Relaxed structures from a DFT study of Ti on Ga's site in ZnInGaO4 (R3m)

They can include metastable forms and reference structures, such as a clean host or a free molecule. Learned potentials proposed many of the starting structures, and made any amorphous part.

A periodic cell (Ga8In9O36TiZn9, charge +1), relaxed in r2SCAN:
63
Lattice="-4.966 -8.6013 0 4.966 -8.6013 0 -1.6553 -4.7785 8.5883" pbc="T T T"
Zn -1.651 -14.331 0.006
Zn -4.959 -8.609 0.004
Zn 1.65 -8.613 0.005
Zn -0.011 -5.733 0.002
O 1.652 -12.424 0.55
O 1.654 -6.693 0.547
O 0.021 -15.285 0.567
O -1.639 -12.409 0.565
O -3.305 -9.565 0.552
O -0.007 -9.583 0.566
O 3.313 -9.582 0.568
O -1.678 -6.689 0.57
O -0.016 -3.81 0.57
O 0.005 -17.207 2.504
Ga -0.017 -15.305 2.521
O -1.658 -14.339 2.498
O 1.657 -14.298 2.519
Ga -1.673 -12.436 2.524
Ti 1.655 -12.425 2.533
O -3.308 -11.473 2.509
O 0.034 -11.49 2.516
O 3.279 -11.491 2.52
Ga -3.304 -9.562 2.514
Ga 0 -9.539 2.524
Ga 3.313 -9.537 2.521
O -1.651 -8.603 2.509
O 1.656 -8.6 2.501
Ga -1.636 -6.704 2.525
Ga 1.654 -6.691 2.517
O 0.003 -5.738 2.499
Ga 0.021 -3.836 2.525
O -1.657 -18.185 4.457
O -3.313 -15.292 4.468
O 0.019 -15.279 4.456
O -4.985 -12.418 4.467
O -1.632 -12.413 4.467
O 1.651 -12.423 4.491
O -3.306 -9.562 4.461
O 0 -9.587 4.466
O -1.672 -6.679 4.466
In 0.003 -17.205 5.509
In -1.655 -14.333 5.53
In -3.308 -11.466 5.532
In -1.657 -8.606 5.532
In 1.652 -8.606 5.529
In -0.003 -5.735 5.546
In 1.653 -14.346 5.584
In -0.013 -11.462 5.608
In 3.317 -11.463 5.585
O -1.649 -16.252 6.575
O -3.31 -13.373 6.597
O -0.005 -13.387 6.621
O -4.96 -10.5 6.595
O -1.673 -10.503 6.624
O 1.658 -10.506 6.622
O -3.319 -7.658 6.594
O -0.006 -7.653 6.596
O -1.661 -4.776 6.62
Zn -1.668 -16.242 8.523
Zn -4.963 -10.524 8.536
Zn -3.301 -7.646 8.536
Zn -3.311 -13.383 8.566
Zn -0.001 -7.652 8.566

A periodic cell (Ga24In25O100TiZn25, charge +1), relaxed in r2SCAN:
175
Lattice="-8.2766 -4.7785 8.5883 0 9.557 8.5883 -8.2766 4.7785 -8.5883" pbc="T T T"
Ga -9.932 3.822 -6.069
Ga -6.621 3.823 -6.069
O -8.276 4.778 -6.078
Ga -8.276 6.69 -6.07
O -9.937 3.821 -4.12
O -6.618 3.821 -4.12
O -8.277 6.695 -4.12
In -9.937 1.91 -3.051
In -6.618 1.91 -3.051
In -11.592 4.776 -3.051
In -8.277 4.779 -3.074
In -4.963 4.776 -3.051
In -9.932 7.65 -3.052
In -6.623 7.65 -3.051
In -13.244 1.911 -3.035
In -3.311 1.911 -3.036
In -8.278 10.514 -3.035
O -11.582 2.871 -1.975
O -8.278 2.871 -1.999
O -4.973 2.871 -1.975
O -9.929 5.733 -1.998
O -6.626 5.733 -1.999
O -8.277 8.595 -1.975
Zn -8.276 2.849 -0.058
Zn -9.948 5.743 -0.058
Zn -6.605 5.742 -0.058
Zn -11.585 2.869 -0.009
Zn -4.968 2.868 -0.009
Zn -8.277 8.598 -0.009
O -13.237 1.915 0.555
O -9.913 1.922 0.572
O -6.64 1.922 0.571
O -3.316 1.915 0.555
O -11.569 4.79 0.571
O -8.276 4.778 0.553
O -4.984 4.789 0.571
O -9.932 7.623 0.571
O -6.622 7.624 0.572
O -8.277 10.505 0.555
Ga -11.59 -0.958 2.524
Ga -8.276 -0.959 2.527
Ga -4.963 -0.959 2.525
O -13.242 0.001 2.507
O -9.932 -0.002 2.509
O -6.62 -0.002 2.509
O -3.31 0 2.508
Ga -13.248 1.908 2.522
Ga -9.951 1.894 2.532
Ga -6.6 1.894 2.532
Ga -3.304 1.907 2.523
O -14.897 2.867 2.507
O -11.588 2.867 2.505
O -8.275 2.909 2.518
O -4.964 2.866 2.504
O -1.655 2.866 2.508
Ga -14.901 4.777 2.525
Ga -11.611 4.77 2.532
Ti -8.275 4.777 2.532
Ga -4.94 4.769 2.532
Ga -1.651 4.777 2.525
O -13.243 5.733 2.509
O -9.894 5.711 2.519
O -6.657 5.711 2.519
O -3.308 5.733 2.509
Ga -13.245 7.647 2.527
Ga -3.308 7.647 2.527
Ga -9.936 7.67 2.532
Ga -6.617 7.671 2.531
O -11.587 8.602 2.509
O -8.277 8.601 2.506
O -4.965 8.602 2.509
Ga -11.588 10.516 2.524
Ga -8.277 10.519 2.522
Ga -4.965 10.516 2.524
O -9.931 11.467 2.507
O -6.622 11.467 2.507
O -11.586 -0.956 4.475
O -8.277 -0.953 4.476
O -4.969 -0.956 4.476
O -13.237 1.916 4.473
O -9.914 1.923 4.471
O -6.64 1.923 4.471
O -3.318 1.915 4.473
O -14.898 4.781 4.475
O -11.569 4.789 4.471
O -8.277 4.778 4.481
O -4.985 4.788 4.471
O -1.657 4.78 4.475
O -13.241 7.644 4.476
O -9.932 7.624 4.471
O -6.623 7.624 4.471
O -3.314 7.644 4.476
O -11.589 10.511 4.475
O -8.278 10.505 4.473
O -4.966 10.511 4.475
In -8.277 -2.87 5.548
In -11.588 2.868 5.549
In -4.967 2.867 5.55
In -14.901 8.603 5.548
In -11.593 8.603 5.55
In -8.278 8.601 5.548
In -4.963 8.603 5.55
In -1.653 8.603 5.548
In -9.933 -0.004 5.55
In -6.622 -0.005 5.551
In -8.278 2.853 5.597
In -13.247 5.737 5.55
In -9.944 5.741 5.598
In -6.611 5.742 5.596
In -3.307 5.737 5.551
O -9.932 -1.912 6.608
O -6.623 -1.912 6.609
O -8.278 0.946 6.618
O -11.587 0.958 6.606
O -4.968 0.957 6.607
O -13.242 3.823 6.606
O -9.933 3.823 6.617
O -6.622 3.823 6.616
O -3.313 3.823 6.607
O -14.9 6.691 6.608
O -11.596 6.695 6.619
O -8.278 6.69 6.617
O -4.958 6.695 6.618
O -1.655 6.691 6.609
O -13.245 9.557 6.608
O -9.932 9.555 6.606
O -6.623 9.555 6.606
O -3.311 9.557 6.608
Zn -9.932 -1.913 8.576
Zn -6.621 -1.913 8.576
Zn -8.277 0.948 8.589
Zn -11.586 0.956 8.576
Zn -4.967 0.956 8.576
Zn -13.242 3.823 8.576
Zn -9.935 3.82 8.594
Zn -6.618 3.821 8.593
Zn -3.311 3.823 8.577
Zn -14.9 6.691 8.576
Zn -11.595 6.694 8.59
Zn -8.276 6.694 8.594
Zn -4.96 6.694 8.589
Zn -1.654 6.691 8.576
Zn -13.245 9.559 8.576
Zn -9.932 9.556 8.576
Zn -6.621 9.556 8.575
Zn -3.309 9.558 8.576
O -8.277 -2.867 9.141
O -9.938 -0.002 9.144
O -6.615 -0.002 9.144
O -11.594 2.863 9.146
O -8.277 2.864 9.142
O -4.961 2.864 9.146
O -13.248 5.73 9.144
O -9.935 5.735 9.141
O -6.619 5.735 9.142
O -3.307 5.729 9.144
O -14.899 8.602 9.141
O -11.586 8.609 9.144
O -8.277 8.609 9.146
O -4.968 8.608 9.144
O -1.655 8.602 9.141
O -8.276 0.953 11.093
Ga -8.276 2.866 11.115
O -9.932 3.822 11.091
O -6.62 3.822 11.092
Ga -9.932 5.734 11.114
Ga -6.62 5.734 11.114
O -11.588 6.69 11.091
O -8.276 6.69 11.091
O -4.964 6.69 11.092
O -8.277 2.865 13.063
O -9.935 5.735 13.063
O -6.62 5.735 13.063
O -8.277 4.779 15.195
Zn -8.277 4.779 17.163

A periodic cell (Ga8In9O36TiZn9, charge +1), relaxed in HSE06:
63
Lattice="-4.966 -8.6013 0 4.966 -8.6013 0 -1.6553 -4.7785 8.5883" pbc="T T T"
O 0.017 -15.285 0.574
O -1.642 -12.412 0.572
O 1.652 -12.425 0.565
O -3.308 -9.562 0.56
O -0.006 -9.579 0.572
O 3.311 -9.579 0.574
O -1.674 -6.688 0.578
O 1.653 -6.692 0.553
O -0.013 -3.812 0.578
O 0.002 -17.206 2.51
Ga -0.017 -15.303 2.526
O -1.658 -14.339 2.505
O 1.658 -14.283 2.522
Ga -1.672 -12.436 2.528
Ti 1.656 -12.426 2.531
O -3.308 -11.474 2.517
O 0.049 -11.499 2.52
O 3.265 -11.5 2.523
Ga -3.307 -9.561 2.52
Ga 0.001 -9.54 2.528
Ga 3.311 -9.539 2.526
O -1.651 -8.604 2.517
O 1.655 -8.6 2.506
Ga -1.634 -6.704 2.531
Ga 1.655 -6.692 2.521
O 0.005 -5.739 2.506
Ga 0.021 -3.837 2.532
O -1.657 -18.183 4.46
O -3.312 -15.292 4.472
O 0.018 -15.281 4.46
O -4.982 -12.42 4.471
O -1.633 -12.415 4.469
O 1.653 -12.425 4.473
O -3.307 -9.561 4.467
O 0.001 -9.584 4.469
O -1.669 -6.681 4.47
In 0.002 -17.205 5.51
In -1.655 -14.333 5.526
In -3.308 -11.468 5.529
In -1.656 -8.606 5.529
In 1.652 -8.605 5.526
In -0.001 -5.736 5.542
In 1.654 -14.345 5.574
In -0.011 -11.464 5.594
In 3.316 -11.466 5.575
O -1.651 -16.251 6.568
O -3.31 -13.374 6.59
O -0.002 -13.386 6.604
O -4.962 -10.504 6.587
O -1.669 -10.506 6.608
O 1.658 -10.509 6.605
O -3.317 -7.655 6.587
O -0.006 -7.652 6.589
O -1.661 -4.776 6.605
Zn -1.673 -16.24 8.523
Zn -4.963 -10.529 8.538
Zn -3.297 -7.644 8.538
Zn -3.31 -19.11 8.587
Zn -3.313 -13.381 8.568
Zn -0.005 -13.386 8.586
Zn -1.664 -10.51 8.585
Zn -0.002 -7.647 8.568
Zn -1.652 -4.783 8.586

A periodic cell (Ga8In9O36TiZn9, net moment 1 μB), relaxed in HSE06:
63
Lattice="-4.966 -8.6013 0 4.966 -8.6013 0 -1.6553 -4.7785 8.5883" pbc="T T T"
O 0.019 -15.285 0.569
O -1.639 -12.411 0.569
O 1.652 -12.425 0.563
O -3.307 -9.563 0.554
O -0.005 -9.582 0.569
O 3.311 -9.582 0.57
O -1.675 -6.688 0.576
O 1.653 -6.692 0.552
O -0.014 -3.811 0.576
O 0.002 -17.206 2.508
Ga -0.019 -15.304 2.522
O -1.659 -14.337 2.503
O 1.656 -14.282 2.524
Ga -1.672 -12.436 2.525
Ti 1.658 -12.427 2.532
O -3.307 -11.472 2.514
O 0.051 -11.5 2.519
O 3.264 -11.499 2.524
Ga -3.308 -9.56 2.516
Ga 0 -9.539 2.525
Ga 3.311 -9.537 2.522
O -1.652 -8.605 2.514
O 1.654 -8.599 2.505
Ga -1.636 -6.705 2.529
Ga 1.653 -6.69 2.52
O 0.002 -5.737 2.505
Ga 0.021 -3.835 2.529
O -1.658 -18.183 4.458
O -3.313 -15.292 4.47
O 0.018 -15.279 4.457
O -4.983 -12.419 4.468
O -1.632 -12.413 4.466
O 1.651 -12.423 4.475
O -3.305 -9.562 4.463
O 0 -9.586 4.466
O -1.671 -6.681 4.467
In 0.004 -17.206 5.512
In -1.654 -14.333 5.535
In -3.307 -11.466 5.536
In -1.657 -8.608 5.536
In 1.652 -8.607 5.534
In 1.653 -14.349 5.584
In -0.015 -11.461 5.607
In 3.319 -11.462 5.585
In -0.002 -5.736 5.551
O -1.647 -16.253 6.569
O -3.309 -13.373 6.59
O 0 -13.384 6.608
O -4.959 -10.501 6.589
O -1.671 -10.505 6.615
O 1.658 -10.512 6.609
O -3.318 -7.66 6.589
O -0.006 -7.653 6.59
O -1.663 -4.775 6.607
Zn -1.671 -16.241 8.519
Zn -4.962 -10.528 8.535
Zn -3.299 -7.646 8.535
Zn -3.31 -19.111 8.587
Zn -3.312 -13.382 8.566
Zn -0.005 -13.387 8.586
Zn -1.665 -10.51 8.585
Zn -0.002 -7.648 8.565
Zn -1.652 -4.784 8.585

A periodic cell (Ga8In9O36TiZn9, charge +1), relaxed in DD-RSH-CAM:
63
Lattice="-4.966 -8.6013 0 4.966 -8.6013 0 -1.6553 -4.7785 8.5883" pbc="T T T"
Zn -1.655 -14.333 0.002
Zn -4.963 -8.606 0.001
Zn 1.651 -8.607 0.001
Zn -0.007 -5.732 0.001
O 0.016 -15.286 0.584
O -1.643 -12.413 0.582
O 1.653 -12.425 0.582
O -3.309 -9.561 0.571
O -0.005 -9.577 0.582
O 3.311 -9.578 0.585
O -1.673 -6.688 0.588
O 1.653 -6.692 0.565
O -0.012 -3.812 0.588
O 0.002 -17.206 2.51
Ga -0.019 -15.303 2.529
O -1.659 -14.339 2.506
O 1.658 -14.28 2.521
Ga -1.673 -12.438 2.531
Ti 1.656 -12.426 2.533
O -3.308 -11.474 2.517
O 0.051 -11.5 2.519
O 3.263 -11.501 2.522
Ga -3.307 -9.561 2.524
Ga 0.001 -9.538 2.531
Ga 3.31 -9.537 2.529
O -1.651 -8.604 2.516
O 1.655 -8.6 2.507
Ga -1.632 -6.704 2.534
Ga 1.655 -6.692 2.526
O 0.006 -5.739 2.507
Ga 0.022 -3.839 2.534
O -1.655 -18.181 4.46
O -3.312 -15.293 4.473
O 0.017 -15.283 4.459
O -4.981 -12.419 4.469
O -1.636 -12.416 4.467
O 1.654 -12.426 4.465
O -3.308 -9.561 4.467
O 0 -9.582 4.467
O -1.669 -6.683 4.468
In 0.002 -17.205 5.507
In -1.654 -14.333 5.521
In -3.308 -11.467 5.524
In -1.656 -8.607 5.524
In 1.652 -8.607 5.52
In -0.002 -5.736 5.535
In 1.654 -14.346 5.566
In -0.012 -11.463 5.584
In 3.317 -11.465 5.567
O -1.652 -16.251 6.561
O -3.31 -13.374 6.578
O 0 -13.383 6.592
O -4.964 -10.505 6.579
O -1.668 -10.507 6.598
O 1.657 -10.513 6.593
O -3.317 -7.654 6.579
O -0.006 -7.651 6.579
O -1.663 -4.775 6.592
Zn -1.674 -16.239 8.529
Zn -4.963 -10.532 8.543
Zn -3.295 -7.643 8.543
Zn -3.314 -13.382 8.572
Zn -0.002 -7.646 8.572

A periodic cell (Ga8In9O36TiZn9, net moment 1 μB), relaxed in DD-RSH-CAM:
63
Lattice="-4.966 -8.6013 0 4.966 -8.6013 0 -1.6553 -4.7785 8.5883" pbc="T T T"
Zn -1.653 -14.332 0
Zn 1.652 -8.609 -0.001
O 1.651 -12.424 0.48
O 0 -15.296 0.568
O -1.656 -12.42 0.572
O -3.307 -9.562 0.573
O -0.006 -9.562 0.572
O 3.312 -9.558 0.568
O -1.653 -6.697 0.563
O 1.657 -6.693 0.565
O 0.005 -3.825 0.563
O 0.005 -17.207 2.511
Ga 0.009 -15.304 2.528
O 1.666 -14.373 2.509
O -1.65 -14.339 2.507
Ga -1.681 -12.43 2.53
Ti 1.603 -12.397 2.524
O -3.313 -11.471 2.517
O 3.347 -11.462 2.51
O -0.04 -11.447 2.517
Ga -3.31 -9.56 2.53
Ga 3.324 -9.561 2.529
Ga -0.01 -9.535 2.53
O -1.656 -8.601 2.516
O 1.659 -8.606 2.508
Ga -1.652 -6.698 2.528
Ga 1.657 -6.693 2.523
O 0.003 -5.738 2.501
Ga 0.007 -3.825 2.528
O -1.653 -18.159 4.475
O -3.311 -15.293 4.465
O 0 -15.296 4.475
O -4.959 -12.435 4.478
O -1.652 -12.426 4.476
O -3.307 -9.561 4.475
O 0.002 -9.563 4.476
O -1.644 -6.694 4.478
O 1.657 -12.427 4.555
In 0.001 -17.205 5.539
In -1.658 -14.336 5.527
In 1.658 -14.342 5.548
In -3.31 -11.474 5.533
In 3.316 -11.47 5.548
In -1.652 -8.602 5.533
In 1.653 -8.601 5.527
In 0.003 -5.738 5.536
In -0.004 -11.468 5.574
O -1.665 -16.243 6.568
O -3.31 -13.382 6.584
O -0.014 -13.389 6.601
O -4.964 -10.519 6.577
O -1.661 -10.511 6.591
O 1.655 -10.498 6.601
O -3.305 -7.646 6.578
O 0.001 -7.647 6.584
O -1.645 -4.786 6.599
Zn -1.668 -16.243 8.543
Zn -3.313 -13.382 8.571
Zn -4.966 -10.521 8.565
Zn -1.658 -10.514 8.583
Zn -3.305 -7.646 8.565
Zn -0.002 -7.647 8.571
Zn -1.652 -4.783 8.583
